Relaxed structures: Mg2SnSiO6

In Mg2SnSiO6, one Mg atom in 8 (site 1 of 2) was replaced by Al, Cu or Au. All runs used one cell of 40 atoms, in which the atoms and the lattice relaxed.

Al substituting for Mg (site 1 of 2) in Mg2SnSiO6 (R3), 1 in 8, relaxed in PBEsol (VASP):
{"group": "R3", "cell": {"a": 10.124, "c": 13.463}, "sites": [["Al", "3a", 0, 0, 0.6438], ["Mg", "3a", 0, 0, 0.3573], ["Mg", "9b", 0.1668, 0.8329, 0.9715], ["Mg", "9b", 0.1681, 0.8316, 0.6882], ["O", "9b", 0.01, 0.141, 0.7516], ["O", "9b", 0.0113, 0.6448, 0.761], ["O", "9b", 0.0215, 0.1974, 0.0917], ["O", "9b", 0.0225, 0.3533, 0.2464], ["O", "9b", 0.0303, 0.8534, 0.2503], ["O", "9b", 0.1612, 0.1409, 0.9122], ["O", "9b", 0.1615, 0.6741, 0.2499], ["O", "9b", 0.1771, 0.4762, 0.0903], ["Si", "3a", 0, 0, 0.848], ["Si", "9b", 0.1645, 0.3345, 0.181], ["Sn", "3a", 0, 0, 0.1462], ["Sn", "9b", 0.0006, 0.4996, 0.1408]]}

Cu substituting for Mg (site 1 of 2) in Mg2SnSiO6 (R3), 1 in 8, spin-polarized, relaxed in PBEsol (VASP):
{"group": "R3", "cell": {"a": 10.083, "c": 13.632}, "sites": [["Cu", "3a", 0, 0, 0.6382], ["Mg", "3a", 0, 0, 0.3567], ["Mg", "9b", 0.0002, 0.5002, 0.6384], ["Mg", "9b", 0.0025, 0.5011, 0.3558], ["O", "9b", 0.007, 0.1443, 0.7587], ["O", "9b", 0.0071, 0.644, 0.7573], ["O", "9b", 0.0219, 0.1959, 0.0906], ["O", "9b", 0.0247, 0.3524, 0.2464], ["O", "9b", 0.0257, 0.853, 0.2464], ["O", "9b", 0.1469, 0.6734, 0.2468], ["O", "9b", 0.1608, 0.1414, 0.9136], ["O", "9b", 0.1732, 0.477, 0.0906], ["Si", "3a", 0, 0, 0.8469], ["Si", "9b", 0.0005, 0.4991, 0.846], ["Sn", "3a", 0, 0, 0.1463], ["Sn", "9b", 0.0008, 0.501, 0.1468]]}

Au substituting for Mg (site 1 of 2) in Mg2SnSiO6 (R3), 1 in 8, spin-polarized, relaxed in PBEsol (VASP):
40
Lattice="-0.0071 5.8412 4.5747 -5.0927 -2.9547 4.6258 5.0366 -2.9305 4.5794" pbc="T T T"
Si -0.002 0.044 2.037
O 0.63 1.391 3.081
O 0.799 -1.165 3.29
O -1.445 -0.071 3.296
Mg -2.539 -1.48 4.285
Mg 2.523 -1.47 4.275
Mg 0.012 2.889 4.252
Au -0.03 0.032 5.069
O -3.598 -2.798 5.743
O 4.052 -1.706 5.724
O 1.47 -2.791 5.816
O -1.049 -1.935 5.784
O -3.136 0.05 5.768
O 1.969 0.067 5.818
O -1.076 1.734 5.813
O 1.607 2.701 5.8
O -0.636 4.438 5.783
Si -0.051 -3.003 6.741
Si -2.578 1.435 6.739
Si 2.524 1.484 6.742
Sn -2.552 -1.507 7.133
Sn 2.468 -1.474 7.161
Sn -0.023 2.948 7.166
O 0.598 -1.686 7.922
O -1.796 0.22 7.914
O -3.976 1.36 7.949
O 1.071 1.41 7.928
O -1.891 2.695 7.945
O 3.176 2.702 7.935
O 0.71 -4.163 7.957
O -1.479 -3.019 7.984
O 3.246 0.232 7.956
Mg -0.037 -0.018 8.866
Mg -0.056 -2.963 9.6
Mg -2.559 1.436 9.582
Mg 2.49 1.428 9.58
O -1.05 -1.348 10.438
O 1.559 -0.253 10.402
O -0.66 1.412 10.41
Sn -0.047 -0.055 11.772
